Relaxed structures: VNi2Si3

In VNi2Si3, a fraction x of the Ni atoms was replaced by Pt. Every composition used one cell of 12 atoms with 4 of these sites, and the atoms and the lattice relaxed.

VNi2Si3 (P-4m2), relaxed in PBEsol (GPAW):
{"group": "P-4m2", "cell": {"a": 3.796, "c": 5.504}, "sites": [["Ni", "2g", 0, 0.5, 0.2546], ["Si", "1b", 0.5, 0.5, 0], ["Si", "1c", 0.5, 0.5, 0.5], ["Si", "1d", 0, 0, 0.5], ["V", "1a", 0, 0, 0]]}

V2Ni3PtSi6 (Fmm2), spin-polarized, relaxed in PBEsol (GPAW):
{"group": "Fmm2", "cell": {"a": 7.718, "b": 7.772, "c": 11.147}, "sites": [["Ni", "4a", 0, 0, 0.8797], ["Ni", "8b", 0.25, 0.25, 0.1237], ["Pt", "4a", 0, 0, 0.3745], ["Si", "8c", 0, 0.2411, 0.0036], ["Si", "8d", 0.2398, 0, 0.7445], ["Si", "8d", 0.2426, 0, 0.0051], ["V", "8c", 0, 0.2392, 0.746]]}

VNiPtSi3 (I212121), spin-polarized, relaxed in PBEsol (GPAW):
{"group": "I2_12_12_1", "cell": {"a": 5.573, "b": 5.65, "c": 11.152}, "sites": [["Ni", "4c", 0, 0.25, 0.3716], ["Pt", "4c", 0, 0.25, 0.8771], ["Si", "4a", 0.2323, 0.5, 0.25], ["Si", "4a", 0.2353, 0, 0.25], ["Si", "4b", 0.25, 0.0211, 0.5], ["V", "4b", 0.25, 0.4794, 0.5]]}

V2NiPt3Si6 (Fmm2), spin-polarized, relaxed in PBEsol (GPAW):
{"group": "Fmm2", "cell": {"a": 8.044, "b": 8.064, "c": 11.34}, "sites": [["Ni", "4a", 0, 0, 0.8776], ["Pt", "4a", 0, 0, 0.3716], ["Pt", "8b", 0.25, 0.25, 0.1249], ["Si", "8c", 0, 0.2407, 0.995], ["Si", "8d", 0.2385, 0, 0.7548], ["Si", "8d", 0.2424, 0, 0.9963], ["V", "8c", 0, 0.2402, 0.7545]]}

VPt2Si3 (P-4m2), spin-polarized, relaxed in r2SCAN (VASP):
{"group": "P-4m2", "cell": {"a": 4.098, "c": 5.733}, "sites": [["Pt", "2g", 0, 0.5, 0.2531], ["Si", "1b", 0.5, 0.5, 0], ["Si", "1c", 0.5, 0.5, 0.5], ["Si", "1d", 0, 0, 0.5], ["V", "1a", 0, 0, 0]]}

VPt2Si3 (P-4m2), spin-polarized, relaxed in PBEsol (GPAW):
{"group": "P-4m2", "cell": {"a": 4.102, "c": 5.713}, "sites": [["Pt", "2g", 0, 0.5, 0.2477], ["Si", "1b", 0.5, 0.5, 0], ["Si", "1c", 0.5, 0.5, 0.5], ["Si", "1d", 0, 0, 0.5], ["V", "1a", 0, 0, 0]]}
